Relaxed structures: Nb4SiCN2

Biaxial strain was applied to Nb4SiCN2 in the (001) plane. Positive strain is tensile. Indices refer to the conventional cell of the ordered crystal (C2/m). The atoms and the rest of the lattice relaxed, so that the only stress is the imposed one.

Nb4SiCN2 (C2/m), +1.5% biaxial strain in the (001) plane, relaxed in PBE (VASP):
{"group": "C2/m", "cell": {"a": 10.485, "b": 3.14, "c": 6.861, "beta": 99.56}, "sites": [["C", "2d", 0, 0.5, 0.5], ["N", "4i", 0.2461, 0, 0.6901], ["Nb", "4i", 0.1288, 0, 0.3971], ["Nb", "4i", 0.1302, 0.5, 0.7704], ["Si", "2a", 0, 0, 0]]}

Nb4SiCN2 (C2/m), +3% biaxial strain in the (001) plane, relaxed in PBE (VASP):
{"group": "C2/m", "cell": {"a": 10.646, "b": 3.187, "c": 6.747, "beta": 98.28}, "sites": [["C", "2d", 0, 0.5, 0.5], ["N", "4i", 0.2439, 0, 0.6917], ["Nb", "4i", 0.1272, 0.5, 0.7681], ["Nb", "4i", 0.1307, 0, 0.3943], ["Si", "2a", 0, 0, 0]]}

Nb4SiCN2 (C2/m), +4.5% biaxial strain in the (001) plane, relaxed in PBE (VASP):
{"group": "C2/m", "cell": {"a": 10.802, "b": 3.233, "c": 6.616, "beta": 97.5}, "sites": [["C", "2d", 0, 0.5, 0.5], ["N", "4i", 0.243, 0, 0.6953], ["Nb", "4i", 0.1253, 0.5, 0.7676], ["Nb", "4i", 0.1329, 0, 0.3911], ["Si", "2a", 0, 0, 0]]}

Nb4SiCN2 (C2/m), +4.5% biaxial strain in the (001) plane, other dimensions held, relaxed in PBE (VASP):
{"group": "C2/m", "cell": {"a": 10.797, "b": 3.233, "c": 6.965, "beta": 101.36}, "sites": [["C", "2d", 0, 0.5, 0.5], ["N", "4i", 0.2454, 0, 0.6866], ["Nb", "4i", 0.129, 0, 0.3963], ["Nb", "4i", 0.1329, 0.5, 0.7651], ["Si", "2a", 0, 0, 0]]}
